Relaxed structures: Cd2SSe

The S and Se atoms of Cd2SSe were arranged in different patterns on the sites that they share. All patterns used one cell of 12 atoms with 6 of these sites, and the atoms and the lattice relaxed.

Cd2SSe (Cm), Cm order with 44% unlike pairs, relaxed in r2SCAN (VASP):
{"group": "Cm", "cell": {"a": 15.69, "b": 4.255, "c": 10.119, "beta": 105.28}, "sites": [["Cd", "2a", 0.0581, 0, 0.6194], ["Cd", "2a", 0.1138, 0, 0.2281], ["Cd", "2a", 0.2212, 0.5, 0.9341], ["Cd", "2a", 0.2781, 0.5, 0.5568], ["Cd", "2a", 0.3831, 0, 0.2829], ["Cd", "2a", 0.4447, 0, 0.8792], ["S", "2a", 0.1522, 0.5, 0.6772], ["S", "2a", 0.2622, 0, 0.4101], ["S", "2a", 0.4298, 0.5, 0.733], ["Se", "2a", 0.0977, 0.5, 0.0684], ["Se", "2a", 0.3203, 0, 0.0124], ["Se", "2a", 0.4847, 0.5, 0.3525]]}

Cd2SSe (Cm), Cm order with 44% unlike pairs, relaxed in PBEsol (GPAW):
{"group": "Cm", "cell": {"a": 15.522, "b": 4.206, "c": 10.01, "beta": 105.33}, "sites": [["Cd", "2a", 0.058, 0, 0.6197], ["Cd", "2a", 0.1141, 0, 0.2282], ["Cd", "2a", 0.2211, 0.5, 0.9337], ["Cd", "2a", 0.2781, 0.5, 0.5569], ["Cd", "2a", 0.383, 0, 0.2833], ["Cd", "2a", 0.4445, 0, 0.879], ["S", "2a", 0.1522, 0.5, 0.6769], ["S", "2a", 0.2623, 0, 0.4103], ["S", "2a", 0.4298, 0.5, 0.733], ["Se", "2a", 0.0977, 0.5, 0.0682], ["Se", "2a", 0.3204, 0, 0.0126], ["Se", "2a", 0.4849, 0.5, 0.3524]]}

Cd2SSe (Cm), Cm order with 44% unlike pairs, relaxed in LDA (SIESTA):
{"group": "Cm", "cell": {"a": 15.455, "b": 4.19, "c": 9.964, "beta": 105.33}, "sites": [["Cd", "2a", 0.0581, 0, 0.6209], ["Cd", "2a", 0.1145, 0, 0.2287], ["Cd", "2a", 0.2209, 0.5, 0.9319], ["Cd", "2a", 0.2783, 0.5, 0.557], ["Cd", "2a", 0.3825, 0, 0.2838], ["Cd", "2a", 0.4445, 0, 0.8786], ["S", "2a", 0.1519, 0.5, 0.6757], ["S", "2a", 0.2623, 0, 0.411], ["S", "2a", 0.4298, 0.5, 0.7332], ["Se", "2a", 0.098, 0.5, 0.0681], ["Se", "2a", 0.3204, 0, 0.0125], ["Se", "2a", 0.4849, 0.5, 0.3527]]}

Cd2SSe (Cm), Cm order with 56% unlike pairs, relaxed in r2SCAN (VASP):
{"group": "Cm", "cell": {"a": 15.701, "b": 4.255, "c": 10.108, "beta": 105.25}, "sites": [["Cd", "2a", 0.0492, 0, 0.6267], ["Cd", "2a", 0.1126, 0, 0.2367], ["Cd", "2a", 0.227, 0.5, 0.9538], ["Cd", "2a", 0.2792, 0.5, 0.5568], ["Cd", "2a", 0.3817, 0, 0.2788], ["Cd", "2a", 0.44, 0, 0.8929], ["S", "2a", 0.2633, 0, 0.4112], ["S", "2a", 0.3186, 0, 0.0199], ["S", "2a", 0.4247, 0.5, 0.7459], ["Se", "2a", 0.0965, 0.5, 0.0761], ["Se", "2a", 0.152, 0.5, 0.6873], ["Se", "2a", 0.4817, 0.5, 0.357]]}

Cd2SSe (Cm), Cm order with 56% unlike pairs, relaxed in PBEsol (GPAW):
{"group": "Cm", "cell": {"a": 15.535, "b": 4.206, "c": 9.999, "beta": 105.31}, "sites": [["Cd", "2a", 0.049, 0, 0.6271], ["Cd", "2a", 0.1128, 0, 0.2369], ["Cd", "2a", 0.227, 0.5, 0.9539], ["Cd", "2a", 0.2792, 0.5, 0.5566], ["Cd", "2a", 0.3816, 0, 0.2786], ["Cd", "2a", 0.4397, 0, 0.8928], ["S", "2a", 0.2635, 0, 0.4111], ["S", "2a", 0.3186, 0, 0.0198], ["S", "2a", 0.4247, 0.5, 0.7459], ["Se", "2a", 0.0965, 0.5, 0.076], ["Se", "2a", 0.1521, 0.5, 0.6871], ["Se", "2a", 0.4819, 0.5, 0.3572]]}

Cd2SSe (Cm), Cm order with 56% unlike pairs, relaxed in LDA (SIESTA):
{"group": "Cm", "cell": {"a": 15.466, "b": 4.189, "c": 9.955, "beta": 105.33}, "sites": [["Cd", "2a", 0.0483, 0, 0.6282], ["Cd", "2a", 0.1132, 0, 0.2378], ["Cd", "2a", 0.2275, 0.5, 0.9538], ["Cd", "2a", 0.2796, 0.5, 0.5559], ["Cd", "2a", 0.3811, 0, 0.2777], ["Cd", "2a", 0.4394, 0, 0.8927], ["S", "2a", 0.2638, 0, 0.4112], ["S", "2a", 0.3185, 0, 0.0193], ["S", "2a", 0.4242, 0.5, 0.7465], ["Se", "2a", 0.0967, 0.5, 0.0759], ["Se", "2a", 0.1522, 0.5, 0.6865], ["Se", "2a", 0.4818, 0.5, 0.3575]]}

Cd2SSe (Cm), Cm order with 50% unlike pairs, relaxed in r2SCAN (VASP):
{"group": "Cm", "cell": {"a": 15.697, "b": 4.255, "c": 10.113, "beta": 105.26}, "sites": [["Cd", "2a", 0.0516, 0, 0.6122], ["Cd", "2a", 0.1094, 0, 0.2404], ["Cd", "2a", 0.2255, 0.5, 0.9557], ["Cd", "2a", 0.2759, 0.5, 0.5505], ["Cd", "2a", 0.3877, 0, 0.2847], ["Cd", "2a", 0.4393, 0, 0.9019], ["S", "2a", 0.2632, 0, 0.4068], ["S", "2a", 0.3174, 0, 0.0262], ["S", "2a", 0.481, 0.5, 0.3536], ["Se", "2a", 0.0962, 0.5, 0.0815], ["Se", "2a", 0.1526, 0.5, 0.6863], ["Se", "2a", 0.4265, 0.5, 0.7433]]}

Cd2SSe (Cm), Cm order with 50% unlike pairs, relaxed in PBEsol (GPAW):
{"group": "Cm", "cell": {"a": 15.529, "b": 4.207, "c": 10.006, "beta": 105.32}, "sites": [["Cd", "2a", 0.0516, 0, 0.612], ["Cd", "2a", 0.1093, 0, 0.2406], ["Cd", "2a", 0.2256, 0.5, 0.956], ["Cd", "2a", 0.2757, 0.5, 0.5502], ["Cd", "2a", 0.3878, 0, 0.2849], ["Cd", "2a", 0.4391, 0, 0.902], ["S", "2a", 0.2633, 0, 0.4066], ["S", "2a", 0.3175, 0, 0.0263], ["S", "2a", 0.4811, 0.5, 0.3536], ["Se", "2a", 0.0962, 0.5, 0.0813], ["Se", "2a", 0.1527, 0.5, 0.6865], ["Se", "2a", 0.4265, 0.5, 0.7431]]}

Cd2SSe (Cm), Cm order with 50% unlike pairs, relaxed in LDA (SIESTA):
{"group": "Cm", "cell": {"a": 15.464, "b": 4.19, "c": 9.96, "beta": 105.34}, "sites": [["Cd", "2a", 0.0513, 0, 0.611], ["Cd", "2a", 0.1096, 0, 0.2421], ["Cd", "2a", 0.2259, 0.5, 0.9563], ["Cd", "2a", 0.2758, 0.5, 0.5492], ["Cd", "2a", 0.3877, 0, 0.2846], ["Cd", "2a", 0.4387, 0, 0.9027], ["S", "2a", 0.2637, 0, 0.4065], ["S", "2a", 0.3172, 0, 0.0264], ["S", "2a", 0.4807, 0.5, 0.353], ["Se", "2a", 0.0963, 0.5, 0.0818], ["Se", "2a", 0.1529, 0.5, 0.6862], ["Se", "2a", 0.4266, 0.5, 0.7433]]}

Cd2SSe (Cm), relaxed in r2SCAN (VASP):
{"group": "Cm", "cell": {"a": 7.364, "b": 4.254, "c": 6.936, "beta": 90.0}, "sites": [["Cd", "2a", 0.1608, 0.5, 0.9993], ["Cd", "2a", 0.3276, 0, 0.4782], ["S", "2a", 0.3274, 0, 0.1105], ["Se", "2a", 0.161, 0.5, 0.6153]]}

Cd2SSe (Cm), relaxed in LDA (SIESTA):
{"group": "Cm", "cell": {"a": 7.249, "b": 4.188, "c": 6.836, "beta": 90.01}, "sites": [["Cd", "2a", 0.1724, 0.5, 0.4763], ["Cd", "2a", 0.3392, 0, 0.0007], ["S", "2a", 0.1726, 0.5, 0.11], ["Se", "2a", 0.339, 0, 0.6162]]}
